Relaxed structures: ZrNiSi2

Films of ZrNiSi2 with (001) faces were cut to different thicknesses. Each has the bulk's composition, and bare surfaces. Indices refer to the conventional cell of the ordered crystal (Cmcm). The in-plane lattice was held at the bulk's, and all atoms relaxed.

The (001) surface of ZrNiSi2 (Cmcm), 3.8 Å film, relaxed in r2SCAN:
8
Lattice="3.6998 -0.0005 0 -1.8502 8.2305 0 0 0 14.911" pbc="T T F"
Si -0.001 7.817 6.332
Ni -0.003 5.405 6.394
Si 1.848 3.984 6.542
Zr 0 1.681 6.844
Zr 1.85 6.549 8.067
Si 0.001 4.246 8.369
Ni 1.852 2.825 8.517
Si 1.85 0.413 8.579

The (001) surface of ZrNiSi2 (Cmcm), 3.8 Å film, relaxed in PBEsol:
8
Lattice="3.6723 -0.0004 0 -1.8362 8.1904 0 0 0 14.911" pbc="T T F"
Si -0.001 7.781 6.331
Ni 0 5.374 6.389
Si 1.836 3.949 6.521
Zr 0 1.682 6.856
Zr 1.836 6.508 8.055
Si 0 4.241 8.39
Ni 1.836 2.816 8.522
Si 1.837 0.409 8.58

The (001) surface of ZrNiSi2 (Cmcm), 5.7 Å film, relaxed in r2SCAN:
12
Lattice="3.6998 -0.0005 0 -1.8502 8.2305 0 0 0 16.8221" pbc="T T F"
Si 0.001 7.68 6.361
Si 1.849 4.022 6.463
Ni 0 5.354 6.541
Zr -0.001 1.679 6.673
Si 1.849 0.559 8.411
Ni 1.85 2.772 8.411
Si 0.001 4.103 8.411
Zr 1.85 6.668 8.411
Zr -0.001 1.679 10.15
Ni 0 5.354 10.281
Si 1.849 4.022 10.359
Si 0.001 7.68 10.461

The (001) surface of ZrNiSi2 (Cmcm), 5.7 Å film, relaxed in PBEsol:
12
Lattice="3.6723 -0.0004 0 -1.8362 8.1904 0 0 0 16.8221" pbc="T T F"
Si 0.001 7.645 6.357
Si 1.835 3.99 6.452
Ni 0 5.337 6.535
Zr -0.001 1.674 6.678
Si 1.836 0.551 8.411
Ni 1.836 2.762 8.411
Si 0 4.097 8.411
Zr 1.836 6.619 8.411
Zr -0.001 1.674 10.144
Ni 0 5.337 10.287
Si 1.835 3.99 10.371
Si 0.001 7.645 10.465

The (001) surface of ZrNiSi2 (Cmcm), 7.6 Å film, relaxed in r2SCAN:
16
Lattice="3.6998 -0.0005 0 -1.8502 8.2305 0 0 0 18.7331" pbc="T T F"
Si -0.002 7.731 6.361
Si 1.85 4.018 6.509
Ni 0.001 5.372 6.479
Zr -0.001 1.763 6.71
Zr 1.85 6.686 8.321
Si 1.85 0.628 8.4
Si 0 4.126 8.361
Ni 1.849 2.808 8.539
Ni 0.001 5.422 10.194
Si -0.001 7.602 10.333
Zr -0.001 1.544 10.412
Si 1.85 4.104 10.373
Zr 1.85 6.467 12.023
Si -0.001 4.212 12.224
Ni 1.848 2.858 12.254
Si 1.852 0.499 12.372

The (001) surface of ZrNiSi2 (Cmcm), 7.6 Å film, relaxed in PBEsol:
16
Lattice="3.6723 -0.0004 0 -1.8362 8.1904 0 0 0 18.7331" pbc="T T F"
Si -0.001 7.693 6.351
Si 1.837 3.988 6.496
Ni 0.002 5.354 6.47
Zr -0.001 1.745 6.716
Zr 1.837 6.643 8.335
Si 1.836 0.615 8.397
Si 0 4.118 8.358
Ni 1.836 2.795 8.531
Ni 0 5.395 10.202
Si 0 7.575 10.336
Zr -0.001 1.547 10.398
Si 1.836 4.072 10.375
Zr 1.837 6.445 12.017
Si -0.001 4.202 12.237
Ni 1.834 2.835 12.263
Si 1.837 0.497 12.382

The (001) surface of ZrNiSi2 (Cmcm), 9.6 Å film, relaxed in r2SCAN:
20
Lattice="3.6998 -0.0005 0 -1.8502 8.2305 0 0 0 20.6442" pbc="T T F"
Si -0.001 7.691 6.337
Si 1.85 4.017 6.482
Ni 0.001 5.347 6.521
Zr -0.001 1.729 6.705
Si 1.849 0.594 8.38
Si 0.001 4.123 8.417
Zr 1.848 6.664 8.357
Ni 1.851 2.794 8.474
Zr 0 1.539 10.322
Si 1.849 4.084 10.322
Ni -0.001 5.394 10.322
Si -0.001 7.559 10.322
Ni 1.851 2.794 12.17
Si 0.001 4.123 12.228
Si 1.849 0.594 12.265
Zr 1.848 6.664 12.287
Zr -0.001 1.729 13.939
Ni 0.001 5.347 14.123
Si 1.85 4.017 14.163
Si -0.001 7.691 14.307

The (001) surface of ZrNiSi2 (Cmcm), 9.6 Å film, relaxed in PBEsol:
20
Lattice="3.6723 -0.0004 0 -1.8362 8.1904 0 0 0 20.6442" pbc="T T F"
Si 0 7.656 6.326
Si 1.837 3.988 6.469
Ni 0.001 5.333 6.513
Zr -0.001 1.719 6.712
Si 1.835 0.584 8.378
Si 0.001 4.115 8.411
Zr 1.835 6.618 8.367
Ni 1.837 2.779 8.468
Zr 0 1.545 10.322
Si 1.835 4.053 10.322
Ni -0.001 5.371 10.322
Si -0.001 7.529 10.322
Ni 1.837 2.779 12.177
Si 0.001 4.115 12.233
Si 1.835 0.584 12.267
Zr 1.835 6.618 12.277
Zr -0.001 1.719 13.932
Ni 0.001 5.333 14.131
Si 1.837 3.988 14.175
Si 0 7.656 14.318
